Relaxed structures: TiH

In TiH, one Ti atom in 16 was replaced by Fe, Hf or W. All runs used one cell of 32 atoms, in which the atoms and the lattice relaxed.

TiH (Fm-3m), relaxed in r2SCAN (VASP):
{"group": "Fm-3m", "cell": {"a": 4.179}, "sites": [["H", "4b", 0, 0, 0.5], ["Ti", "4a", 0, 0, 0]]}

TiH (Fm-3m), relaxed in PBEsol (VASP):
{"group": "Fm-3m", "cell": {"a": 4.144}, "sites": [["H", "4b", 0, 0, 0.5], ["Ti", "4a", 0, 0, 0]]}

Fe substituting for Ti in TiH (Fm-3m), 1 in 16, spin-polarized, relaxed in r2SCAN (VASP):
{"group": "Im-3m", "cell": {"a": 8.31}, "sites": [["Fe", "2a", 0, 0, 0], ["H", "8c", 0.25, 0.25, 0.25], ["H", "12d", 0, 0.25, 0.5], ["H", "12e", 0, 0, 0.2575], ["Ti", "6b", 0, 0, 0.5], ["Ti", "24h", 0, 0.2479, 0.2479]]}

Fe substituting for Ti in TiH (Fm-3m), 1 in 16, spin-polarized, relaxed in PBEsol (VASP):
{"group": "Im-3m", "cell": {"a": 8.217}, "sites": [["Fe", "2a", 0, 0, 0], ["H", "8c", 0.25, 0.25, 0.25], ["H", "12d", 0, 0.25, 0.5], ["H", "12e", 0, 0, 0.2413], ["Ti", "6b", 0, 0, 0.5], ["Ti", "24h", 0, 0.247, 0.247]]}

Hf substituting for Ti in TiH (Fm-3m), 1 in 16, relaxed in r2SCAN (VASP):
{"group": "Im-3m", "cell": {"a": 8.406}, "sites": [["H", "8c", 0.25, 0.25, 0.25], ["H", "12d", 0, 0.25, 0.5], ["H", "12e", 0, 0, 0.2563], ["Hf", "2a", 0, 0, 0], ["Ti", "6b", 0, 0, 0.5], ["Ti", "24h", 0, 0.2517, 0.2517]]}

Hf substituting for Ti in TiH (Fm-3m), 1 in 16, relaxed in PBEsol (VASP):
{"group": "Im-3m", "cell": {"a": 8.332}, "sites": [["H", "8c", 0.25, 0.25, 0.25], ["H", "12d", 0, 0.25, 0.5], ["H", "12e", 0, 0, 0.2574], ["Hf", "2a", 0, 0, 0], ["Ti", "6b", 0, 0, 0.5], ["Ti", "24h", 0, 0.252, 0.252]]}

W substituting for Ti in TiH (Fm-3m), 1 in 16, relaxed in r2SCAN (VASP):
{"group": "Im-3m", "cell": {"a": 8.354}, "sites": [["H", "8c", 0.25, 0.25, 0.25], ["H", "12d", 0, 0.25, 0.5], ["H", "12e", 0, 0, 0.2399], ["Ti", "6b", 0, 0, 0.5], ["Ti", "24h", 0, 0.2506, 0.2506], ["W", "2a", 0, 0, 0]]}

W substituting for Ti in TiH (Fm-3m), 1 in 16, relaxed in PBEsol (VASP):
{"group": "Im-3m", "cell": {"a": 8.282}, "sites": [["H", "8c", 0.25, 0.25, 0.25], ["H", "12d", 0, 0.25, 0.5], ["H", "12e", 0, 0, 0.242], ["Ti", "6b", 0, 0, 0.5], ["Ti", "24h", 0, 0.2502, 0.2502], ["W", "2a", 0, 0, 0]]}
